Relaxed structures: K2SnBr6

In K2SnBr6, every Sn atom was replaced by Ge, Te or Pb. Each began in the structure of K2SnBr6, and the atoms and the lattice relaxed within its symmetry.

K2SnBr6 (P4/mnc), unstable to distortion according to a learned potential, relaxed in r2SCAN (VASP):
{"group": "P4/mnc", "cell": {"a": 7.355, "c": 11.059}, "sites": [["Br", "4e", 0, 0, 0.2385], ["Br", "8h", 0.195, 0.7021, 0], ["K", "4d", 0, 0.5, 0.25], ["Sn", "2a", 0, 0, 0]]}

K2SnBr6 (P4/mnc), unstable to distortion according to a learned potential, relaxed in LAK (VASP):
{"group": "P4/mnc", "cell": {"a": 7.31, "c": 11.039}, "sites": [["Br", "4e", 0, 0, 0.2403], ["Br", "8h", 0.1945, 0.6974, 0], ["K", "4d", 0, 0.5, 0.25], ["Sn", "2a", 0, 0, 0]]}

K2GeBr6 (P4/mnc), relaxed in PBE (VASP):
{"group": "P4/mnc", "cell": {"a": 7.375, "c": 11.025}, "sites": [["Br", "4e", 0, 0, 0.2301], ["Br", "8h", 0.1942, 0.7191, 0], ["Ge", "2a", 0, 0, 0], ["K", "4d", 0, 0.5, 0.25]]}

K2TeBr6 (P4/mnc), unstable to distortion according to a learned potential, relaxed in r2SCAN (VASP):
{"group": "P4/mnc", "cell": {"a": 7.449, "c": 11.143}, "sites": [["Br", "4e", 0, 0, 0.2444], ["Br", "8h", 0.1914, 0.6943, 0.5], ["K", "4d", 0, 0.5, 0.25], ["Te", "2a", 0, 0, 0]]}

K2TeBr6 (P4/mnc), unstable to distortion according to a learned potential, relaxed in PBE (VASP):
{"group": "P4/mnc", "cell": {"a": 7.651, "c": 11.268}, "sites": [["Br", "4e", 0, 0, 0.2431], ["Br", "8h", 0.1873, 0.695, 0], ["K", "4d", 0, 0.5, 0.25], ["Te", "2a", 0, 0, 0]]}

K2PbBr6 (P4/mnc), unstable to distortion according to a learned potential, relaxed in PBE (VASP):
{"group": "P4/mnc", "cell": {"a": 7.546, "c": 11.473}, "sites": [["Br", "4e", 0, 0, 0.241], ["Br", "8h", 0.191, 0.693, 0.5], ["K", "4d", 0, 0.5, 0.25], ["Pb", "2a", 0, 0, 0]]}

K2PbBr6 (P4/mnc), unstable to distortion according to a learned potential, relaxed in LAK (VASP):
{"group": "P4/mnc", "cell": {"a": 7.332, "c": 11.333}, "sites": [["Br", "4e", 0, 0, 0.2445], ["Br", "8h", 0.1825, 0.6969, 0.5], ["K", "4d", 0, 0.5, 0.25], ["Pb", "2a", 0, 0, 0]]}

K2GeBr6 (P4/mnc), held on the lattice of K2SnBr6, relaxed in r2SCAN (VASP):
{"group": "P4/mnc", "cell": {"a": 7.355, "c": 11.059}, "sites": [["Br", "4e", 0, 0, 0.2278], ["Br", "8h", 0.1926, 0.7205, 0], ["Ge", "2a", 0, 0, 0], ["K", "4d", 0, 0.5, 0.25]]}

K2GeBr6 (P4/mnc), held on the lattice of K2SnBr6, relaxed in PBE (VASP):
{"group": "P4/mnc", "cell": {"a": 7.551, "c": 11.214}, "sites": [["Br", "4e", 0, 0, 0.2265], ["Br", "8h", 0.1849, 0.7212, 0], ["Ge", "2a", 0, 0, 0], ["K", "4d", 0, 0.5, 0.25]]}
